Relaxed structures: Y6NiI10

In Y6NiI10, one Y atom in 12 (site 1 of 3) was replaced by Ti or Hf. All runs used one cell of 34 atoms, in which the atoms and the lattice relaxed.

Y6NiI10 (P-1), relaxed in r2SCAN:
{"group": "P-1", "cell": {"a": 7.664, "b": 9.612, "c": 9.631, "alpha": 107.2, "beta": 96.94, "gamma": 104.71}, "sites": [["I", "2i", 0.0872, 0.3735, 0.8179], ["I", "2i", 0.2233, 0.741, 0.6515], ["I", "2i", 0.261, 0.0886, 0.4646], ["I", "2i", 0.3527, 0.4538, 0.2747], ["I", "2i", 0.4537, 0.8128, 0.0938], ["Ni", "1a", 0, 0, 0], ["Y", "2i", 0.0316, 0.7189, 0.916], ["Y", "2i", 0.1132, 0.0405, 0.7626], ["Y", "2i", 0.3416, 0.1219, 0.1627]]}

Y6NiI10 (P-1), relaxed in PBEsol0:
{"group": "P-1", "cell": {"a": 7.539, "b": 9.442, "c": 9.456, "alpha": 107.18, "beta": 96.9, "gamma": 104.73}, "sites": [["I", "2i", 0.0871, 0.3754, 0.8158], ["I", "2i", 0.2263, 0.7402, 0.6497], ["I", "2i", 0.2631, 0.0892, 0.4673], ["I", "2i", 0.3559, 0.4568, 0.2756], ["I", "2i", 0.4526, 0.8106, 0.0947], ["Ni", "1a", 0, 0, 0], ["Y", "2i", 0.0312, 0.7172, 0.9153], ["Y", "2i", 0.1136, 0.0405, 0.7611], ["Y", "2i", 0.3434, 0.1222, 0.1627]]}

Ti substituting for Y (site 1 of 3) in Y6NiI10 (P-1), 1 in 12, spin-polarized, relaxed in r2SCAN:
34
Lattice="5.1332 9.2892 0.0619 3.6476 -6.0125 -9.0072 -6.4513 3.268 -8.9665" pbc="T T T"
Ni -2.794 -2.733 -17.962
Y 1.311 5.36 -15.787
I -1.567 0.571 -15.467
I 3.584 5.838 -13.764
I -0.059 3.89 -13.165
I 3.926 1.981 -12.09
I -3.821 1.936 -11.971
I -0.111 -0.067 -11.443
Y 2.194 4.413 -11.093
I 3.605 -1.95 -10.611
I 1.172 7.276 -10.599
Y -0.988 2.649 -10.427
Y 6.682 2.641 -10.41
I -2.655 5.334 -9.813
I 4.986 5.294 -9.786
Y 2.174 0.922 -9.725
Ti -0.352 10.515 -9.565
Ni 1.149 3.254 -8.964
Y 2.589 -3.653 -8.222
I -2.732 1.228 -8.163
Y 0.154 5.623 -8.228
I 4.988 1.206 -8.124
Y -4.318 3.886 -7.5
Y 3.271 3.85 -7.491
I -1.189 8.589 -7.474
I 1.19 -0.805 -7.329
Y 0.079 2.113 -6.853
I 2.424 6.557 -6.445
I 6.047 4.498 -5.799
I -1.576 4.57 -5.837
I 2.383 2.536 -4.792
I -1.262 0.717 -4.147
I 4.113 6.051 -2.342
Y 1.037 1.154 -2.129

Ti substituting for Y (site 1 of 3) in Y6NiI10 (P-1), 1 in 12, spin-polarized, relaxed in PBEsol:
34
Lattice="5.0126 9.0815 0.0538 3.5622 -5.8716 -8.8216 -6.2972 3.2001 -8.7863" pbc="T T T"
Y 1.271 5.248 -15.439
I -1.498 0.613 -15.145
I 3.525 5.733 -13.454
I -0.095 3.812 -12.921
I 3.839 1.937 -11.894
I -3.736 1.854 -11.771
I -0.143 -0.095 -11.228
Y 2.143 4.345 -10.901
I 3.528 -1.876 -10.433
I 1.135 7.193 -10.379
Y -1.016 2.589 -10.218
Y 6.496 2.576 -10.208
I 4.87 5.218 -9.61
I -2.586 5.264 -9.631
Y 2.133 0.88 -9.549
Ti -0.304 10.245 -9.384
Ni -6.272 3.188 -8.78
Ni 1.119 3.192 -8.785
Y 2.526 -3.543 -8.053
I 4.868 1.144 -7.954
I -2.693 1.152 -7.993
Y 0.139 5.533 -8.042
Y -4.173 3.81 -7.345
Y 3.236 3.778 -7.338
I -1.163 8.387 -7.328
I 1.159 -0.805 -7.16
Y 0.062 2.06 -6.686
I 2.396 6.45 -6.288
I -1.543 4.489 -5.667
I 5.897 4.428 -5.645
I 2.366 2.466 -4.682
I -1.263 0.698 -4.093
I 4.032 5.878 -2.302
Y 1.029 1.125 -2.121

Ti substituting for Y (site 1 of 3) in Y6NiI10 (P-1), 1 in 12, spin-polarized, relaxed in PBEsol0:
34
Lattice="5.054 9.1085 0.0541 3.5832 -5.8846 -8.8431 -6.3477 3.2087 -8.814" pbc="T T T"
Y 1.283 5.267 -15.504
I -1.53 0.602 -15.188
I 3.532 5.741 -13.499
I -0.074 3.836 -12.958
I 3.877 1.958 -11.899
I -3.74 1.885 -11.783
I -0.128 -0.084 -11.256
Y 2.156 4.358 -10.909
I 3.542 -1.881 -10.445
I 1.136 7.205 -10.41
Y -0.987 2.606 -10.249
Y 6.561 2.592 -10.23
I -2.612 5.261 -9.653
Y 2.141 0.903 -9.566
I 4.908 5.226 -9.628
Ti -0.329 10.273 -9.419
Ni -6.333 3.208 -8.806
Ni 1.128 3.204 -8.809
Y 2.545 -3.562 -8.072
Y 0.145 5.538 -8.071
I -2.694 1.178 -8.019
I 4.901 1.164 -7.976
Y -4.234 3.813 -7.373
Y 3.232 3.788 -7.361
I -1.177 8.4 -7.338
I 1.172 -0.804 -7.187
Y 0.073 2.075 -6.722
I 2.4 6.467 -6.319
I 5.927 4.429 -5.684
I -1.573 4.491 -5.713
I 2.359 2.482 -4.69
I -1.254 0.706 -4.1
I 4.046 5.901 -2.321
Y 1.028 1.126 -2.105

Hf substituting for Y (site 1 of 3) in Y6NiI10 (P-1), 1 in 12, relaxed in r2SCAN:
34
Lattice="5.1154 9.2667 0.0577 3.6393 -5.9964 -8.9896 -6.4242 3.2616 -8.9457" pbc="T T T"
Y 1.288 5.378 -15.728
I -1.533 0.585 -15.449
I 3.575 5.85 -13.719
I -0.076 3.909 -13.132
I 3.901 1.989 -12.101
I -3.812 1.903 -12.001
I -0.11 -0.067 -11.428
Y 2.191 4.424 -11.073
I 3.611 -1.937 -10.612
I 1.127 7.333 -10.541
Y -0.974 2.646 -10.405
Y 6.628 2.665 -10.399
I -2.642 5.316 -9.788
I 4.969 5.314 -9.773
Y 2.186 0.926 -9.715
Hf -0.322 10.406 -9.57
Ni 1.155 3.252 -8.947
Ni -1.288 12.499 -8.893
Y 2.593 -3.639 -8.221
Y 0.148 5.59 -8.193
I -2.725 1.19 -8.148
I 4.981 1.201 -8.112
Y 3.283 3.848 -7.479
Y -4.284 3.87 -7.474
I -1.191 8.565 -7.408
I 1.201 -0.807 -7.319
Y 0.105 2.099 -6.826
I 2.42 6.554 -6.424
I -1.556 4.544 -5.793
I 6.041 4.534 -5.775
I 2.411 2.529 -4.776
I -1.252 0.678 -4.163
I 4.058 5.997 -2.338
Y 1.037 1.159 -2.145

Hf substituting for Y (site 1 of 3) in Y6NiI10 (P-1), 1 in 12, relaxed in PBEsol:
34
Lattice="4.9985 9.0616 0.0455 3.5519 -5.8506 -8.8039 -6.2667 3.1941 -8.7674" pbc="T T T"
Y 1.254 5.271 -15.394
I -1.459 0.624 -15.126
I 3.524 5.745 -13.423
I -0.11 3.844 -12.888
I 3.808 1.949 -11.91
I -3.7 1.839 -11.819
I -0.137 -0.091 -11.215
Y 2.145 4.358 -10.886
I 3.533 -1.862 -10.434
I 1.085 7.258 -10.33
Y -0.997 2.592 -10.206
Y 6.44 2.605 -10.201
I -2.571 5.248 -9.604
I 4.853 5.248 -9.601
Y 2.148 0.888 -9.539
Hf -0.272 10.108 -9.409
Ni 1.129 3.196 -8.771
Ni -1.241 12.214 -8.731
Y 2.53 -3.524 -8.053
I -2.647 1.122 -7.965
Y 0.134 5.509 -8.009
I 4.86 1.143 -7.942
Y -4.134 3.79 -7.323
Y 3.255 3.784 -7.327
I -1.175 8.344 -7.234
I 1.173 -0.797 -7.15
Y 0.093 2.056 -6.657
I 2.399 6.459 -6.284
I -1.517 4.47 -5.621
I 5.899 4.472 -5.621
I 2.394 2.481 -4.667
I -1.248 0.657 -4.105
I 3.93 5.815 -2.318
Y 1.031 1.124 -2.135

Hf substituting for Y (site 1 of 3) in Y6NiI10 (P-1), 1 in 12, relaxed in HSE06:
34
Lattice="5.1678 9.3434 0.1403 3.5786 -6.0716 -9.0687 -6.4703 3.1982 -9.0168" pbc="T T T"
Y 1.243 5.297 -15.811
I -1.662 0.435 -15.58
I 3.497 5.802 -13.777
I -0.084 3.852 -13.178
I -3.8 1.858 -12.055
I 3.924 1.98 -12.091
I -0.124 -0.079 -11.479
Y 2.151 4.39 -11.103
I 3.532 -2.001 -10.663
I 1.137 7.285 -10.545
Y -1.022 2.608 -10.434
Y 6.655 2.648 -10.404
Y 2.156 0.907 -9.757
I -2.678 5.284 -9.838
I 4.947 5.277 -9.788
Hf -0.303 10.511 -9.537
Ni 3.573 -6.039 -9.043
Ni 1.12 3.217 -8.983
Y 2.517 -3.71 -8.287
I -2.753 1.137 -8.184
Y 0.113 5.55 -8.229
I 4.97 1.195 -8.137
Y -4.336 3.811 -7.546
Y 3.238 3.814 -7.517
I -1.182 8.561 -7.453
I 1.156 -0.854 -7.395
Y 0.077 2.063 -6.871
I 2.36 6.488 -6.426
I -1.629 4.482 -5.867
I 5.977 4.498 -5.813
I 2.375 2.471 -4.815
I -1.232 0.701 -4.154
I 4.174 6.093 -2.283
Y 1.051 1.152 -2.118
